Crystal record: Cs4Sr4AsPBi2 (I4mm)

Cs4Sr4AsPBi2 was built from Cs2Sr2AsBi (P4mm) by replacing 50% of the As by P in an ordered pattern.

Method
Our DFT code relaxed the cell in r2SCAN, with our DFT code's soft PAW datasets, plane waves to 500 eV, Gaussian smearing of 0.02 eV. That geometry also served for the hybrid HSE06 (our DFT code). A copy was also relaxed with PBEsol (our DFT code).

Computing times, on virtual CPUs of a shared AMD EPYC server
Method | k-points | One run
r2SCAN (our DFT code) | 4×4×4 | 2.1 min on 1 CPU
PBEsol (our DFT code) | 4×4×4 | 62 s on 1 CPU
r2SCAN+D3(BJ)+SOC (our DFT code) | 4×4×4 | 1.9 min on 4 CPUs
HSE06 (our DFT code) | 2×2×2 | 96 s on 1 CPU
DD-PBE0 (VASP) | 2×2×2 | not given
One run is the wall time to compute the 12-atom cell from scratch, at fixed geometry with those k-points, plus any analysis of its bands, orbitals and charges, which differs between methods. One run of DD-PBE0 (VASP) leaves out the run for its permittivity.

Spin-orbit coupling is left out of the properties listed below, though the crystal holds Bi. The formation energy's elemental references include orthorhombic P.

Structure
The crystal is tetragonal (I4mm). Its primitive cell in POSCAR format:
Cs4Sr4AsPBi2
1.0
-5.5928 5.5928 0
-5.5928 -5.5928 0
5.5928 0 8.6882
P As Sr Cs Bi
1 1 4 4 2
Direct
0.4017 0.9017 0.8034
0.9081 0.4081 0.8161
0.0759 0.0725 0.6484
0.5725 0.5759 0.6484
0.5725 0.0725 0.6484
0.0759 0.5759 0.6484
0.0005 0.0005 0.0009
0.5005 0.5005 0.0009
0.1272 0.6272 0.2544
0.6239 0.1239 0.2477
0.2165 0.2165 0.4329
0.7165 0.7165 0.4329

Properties
Property | r2SCAN | HSE06 | PBEsol
Band gap (eV) | 1.37 | 1.49 | 0.93
Formation energy (eV/atom) | −0.925 | n/a | −0.748
Volume per atom (Å³) | 45.29 | n/a | 43.32
Bulk modulus (GPa) | n/a | n/a | 17
Harmonic-mean electron mass (m_e) | 0.217 | n/a | 0.185
Harmonic-mean hole mass (m_e) | n/a | n/a | 0.77

In r2SCAN the gap is direct in this ordered cell; the valence edge is mainly Bi p.

Stability
At 0 K, r2SCAN finds a vibration that is very soft or unstable.